Crystal record: Ag2MnZrSe4 (Fmm2)

Ag2MnZrSe4 was derived from Cu2MnZrS4 (I-42m) by replacing S by Se, then replacing Cu by Ag.

The DFT code relaxed the cell in PBEsol, with the DFT code's soft PAW datasets, plane waves to 420 eV, Gaussian smearing of 0.02 eV. A copy was also relaxed with the hybrid HSE06.

Computing times, on virtual CPUs of a shared AMD EPYC server
Method | k-points | One run
PBEsol | 4×4×3 | 76 s on 2 CPUs
r2SCAN | 4×4×3 | 84 s on 2 CPUs
HISS | 3×3×2 | 90 s on 6 CPUs
HSE06 | 3×3×2 | 95 s on 6 CPUs
PBEsol+DMFT (w2dynamics) | 6×6×6 | not given
One run is the wall time to compute the 16-atom cell from scratch, at fixed geometry with those k-points, plus any analysis of its bands, orbitals and charges, which differs between methods. Semilocal runs correct the energies, forces and stresses of HISS and HSE06 for a coarse k-mesh, and a single run's time leaves them out. DMFT's k-points and times are for primitive cells, which can have fewer atoms, and one run covers its bands and all the iterations of its loop.

To within 0.02 Å, the relaxed crystal has the higher symmetry I-42m. In a test of crystals so near a higher symmetry, about one in twenty had stopped over 1 meV per atom short of its minimum. The formation energy's elemental references include antiferromagnetic fcc Mn. The HSE06 k-mesh is coarse, which can put its gap about 0.05 eV off. Bulk Ag2MnZrSe4 was computed with one antiparallel order, which can lower its symmetry. At its relaxed geometry under PBEsol, the parallel order ends about 20 meV per magnetic atom higher, and no other order was tried.

The crystal is orthorhombic (Fmm2). Its 16-atom cell in extended XYZ format, in Å:
16
Lattice="-2.9437 2.9437 5.929 2.9437 -2.9437 5.929 5.895 5.895 0" pbc="T T T"
Se -1.497 1.497 7.336
Se 1.499 1.499 4.524
Se 1.497 -1.497 7.336
Se 1.448 1.448 10.453
Se 4.394 1.501 7.336
Se 4.447 4.447 10.453
Se 1.501 4.394 7.336
Se 4.396 4.396 4.524
Mn 0 0 11.857
Mn 2.948 2.948 5.928
Ag 0.002 2.946 8.893
Ag 2.946 0.002 8.893
Ag 5.893 2.949 8.893
Ag 2.949 5.893 8.893
Zr 0 0 5.928
Zr 2.948 2.948 11.857

Band gap (eV): PBEsol gives 1.08, HSE06 gives 2.39
Formation energy (eV/atom): PBEsol gives −0.472, HSE06 gives −0.829
Volume per atom (Å³): PBEsol gives 25.72, HSE06 gives 27.52
Bulk modulus (GPa): PBEsol gives 56, HSE06 gives 47

In PBEsol the gap is indirect; the valence edge is mainly Se p and Mn d; the conduction edge is mainly Mn d and Zr d. Dynamical mean-field theory (PBEsol+DMFT in w2dynamics; U = 6 eV and J = 0.76 eV on Mn d; a static U of 3 eV on Se p) describes the paramagnet at 600 K. Such results depend on U and J, and a gap is typically 0.6 eV off. The paramagnet is an insulator, whose states are 8% Mn d just below the gap and 2% just above. It has a gap of about 1.8 eV and unscreened d moments of up to 4.7 μB.

At 0 K, PBEsol finds no imaginary vibration at the zone centre, though the machine-learned potential PET-OMat-S+D3(BJ) finds a vibration that is very soft or unstable.